Relaxed structures: Ga2AlBN4

In Ga2AlBN4, every Ga atom was replaced by Sc or In. Each began in the structure of Ga2AlBN4, and the atoms and the lattice relaxed within its symmetry.

Ga2AlBN4 (Cm), unstable to distortion according to a learned potential, relaxed in PBEsol:
{"group": "Cm", "cell": {"a": 11.006, "b": 3.017, "c": 5.24, "beta": 117.05}, "sites": [["Al", "2a", 0.2619, 0.5, 0.0969], ["B", "2a", 0.4943, 0, 0.1451], ["Ga", "2a", 0.0013, 0, 0.6768], ["Ga", "2a", 0.241, 0, 0.5747], ["N", "2a", 0.0441, 0, 0.3454], ["N", "2a", 0.0651, 0.5, 0.9381], ["N", "2a", 0.3108, 0.5, 0.4777], ["N", "2a", 0.3315, 0, 0.9953]]}

Sc2AlBN4 (Cm), unstable to distortion according to a learned potential, relaxed in PBEsol:
{"group": "Cm", "cell": {"a": 10.705, "b": 3.221, "c": 6.013, "beta": 121.78}, "sites": [["Al", "2a", 0.1776, 0, 0.516], ["B", "2a", 0.0259, 0.5, 0.1658], ["N", "2a", 0.1833, 0, 0.8201], ["N", "2a", 0.2049, 0.5, 0.3791], ["N", "2a", 0.4748, 0.5, 0.2649], ["N", "2a", 0.4845, 0, 0.891], ["Sc", "2a", 0.2399, 0.5, 0.0487], ["Sc", "2a", 0.459, 0.5, 0.6643]]}

In2AlBN4 (Cm), unstable to distortion according to a learned potential, relaxed in PBEsol:
{"group": "Cm", "cell": {"a": 11.397, "b": 3.173, "c": 5.611, "beta": 115.64}, "sites": [["Al", "2a", 0.2712, 0.5, 0.1082], ["B", "2a", 0.4914, 0, 0.136], ["In", "2a", 0.0066, 0, 0.6895], ["In", "2a", 0.2318, 0, 0.5693], ["N", "2a", 0.0287, 0, 0.3114], ["N", "2a", 0.0754, 0.5, 0.9728], ["N", "2a", 0.3105, 0.5, 0.4587], ["N", "2a", 0.3343, 0, 0.0042]]}

In2AlBN4 (Cm), held on the lattice of Ga2AlBN4, relaxed in PBEsol:
{"group": "Cm", "cell": {"a": 11.006, "b": 3.017, "c": 5.24, "beta": 117.05}, "sites": [["Al", "2a", 0.2738, 0.5, 0.1034], ["B", "2a", 0.4895, 0, 0.1389], ["In", "2a", 0.012, 0, 0.7], ["In", "2a", 0.225, 0, 0.5534], ["N", "2a", 0.0202, 0, 0.3035], ["N", "2a", 0.0832, 0.5, 0.9912], ["N", "2a", 0.3146, 0.5, 0.4663], ["N", "2a", 0.3316, 0, 0.9932]]}
